Triclinic NaLi7HfO6 from first principles

NaLi7HfO6 was derived from Li8SnO6 (R-3) by replacing Sn by Hf, then replacing 12.5% of the Li by Na in an ordered pattern.

Structure relaxed by PBEsol in the program VASP. Relaxed separately: the machine-learned potential SevenNet-0.

Computing times, on virtual CPUs of a shared server
Method | k-points | One run
PBEsol (VASP) | 6×6×6 | 3.2 min on 6 CPUs
SevenNet-0 | n/a | under 1 s on 1 CPU
One run is the wall time to compute the 15-atom cell from scratch, at fixed geometry with those k-points, plus any analysis of its bands, orbitals and charges, which differs between methods.

Triclinic, P1 (No. 1), with a = 5.454 Å, b = 5.651 Å, c = 5.996 Å, α = 92.5°, β = 116.2°, γ = 116.5°
Na (0.842, 0.751, 0.356)
Li (0.608, 0.104, 0.368), (0.245, 0.494, 0.344), (0.150, 0.260, 0.646), (0.418, 0.901, 0.630), (0.694, 0.462, 0.642), (0.639, 0.275, 0.023), (0.287, 0.678, 0.950)
O (0.538, 0.638, 0.773), (0.886, 0.133, 0.251), (0.190, 0.781, 0.228), (0.457, 0.347, 0.252), (0.188, 0.945, 0.778), (0.845, 0.224, 0.757)
Hf (0.012, 0.006, 0.004)

Na has 4 O at 2.11 to 2.29 Å; Hf has 6 O at 2.05 to 2.17 Å.

Property | PBEsol | SevenNet-0
Band gap (eV) | 4.76 | n/a
Formation energy (eV/atom) | −2.205 | −2.160
Volume per atom (Å³) | 9.45 | 9.76
Bulk modulus (GPa) | n/a | 73
Harmonic-mean electron mass (m_e) | 0.597 | n/a

In PBEsol the gap is direct; the valence edge is mainly O p; the conduction edge is mainly O s and Li s.

At 0 K, SevenNet-0 finds no imaginary vibration at the zone centre. Its PBEsol energy of mixing from Li8HfO6 and Na8HfO6 in the R-3 structure is +38 meV/atom.